Crystal record: Cu4AuIn (C2/m)

Cu4AuIn was built from Pd4AuIn (C2/m) by replacing Pd by Cu.

VASP relaxed the cell in r2SCAN, with PBE PAW potentials (Cu, In_d, Au), a 500 eV cutoff, Gaussian smearing of 0.1 eV. A copy was also relaxed with the machine-learned potential MACE-MPA-0.

Computing times, on virtual CPUs of a shared AMD EPYC server
Method | k-points | One run
r2SCAN (VASP) | 11×11×7 | not given
r2SCAN (GPAW) | 11×11×7 | 5.4 min on 8 CPUs
LAK (VASP) | 11×11×7 | not given
r2SCAN-L (VASP) | 11×11×7 | not given
MACE-MPA-0 | n/a | under 1 s on 1 CPU
One run is the wall time to compute the 6-atom cell from scratch, at fixed geometry with those k-points, plus any analysis of its bands, orbitals and charges, which differs between methods.

The density of states is a broadened average over interpolated bands, and can be 20% or more from the value at the Fermi level itself.

Formation energy (eV/atom): r2SCAN gives −0.031, MACE-MPA-0 gives −0.021
Volume per atom (Å³): r2SCAN gives 14.11, MACE-MPA-0 gives 14.63
Bulk modulus (GPa): MACE-MPA-0 gives 114
Density of states at E_F (states/eV per atom): r2SCAN gives 0.29

It has no band gap in r2SCAN.

At 0 K, MACE-MPA-0 finds no imaginary vibration in a supercell of 48 atoms.

Monoclinic, C2/m (No. 12), with a = 9.072 Å, b = 3.472 Å, c = 5.664 Å, β = 108.3°
Cu 4i (0.321, 0, 0.153), 4i (0.318, 0, 0.666)
In 2c (0, 0, 1/2)
Au 2a (0, 0, 0)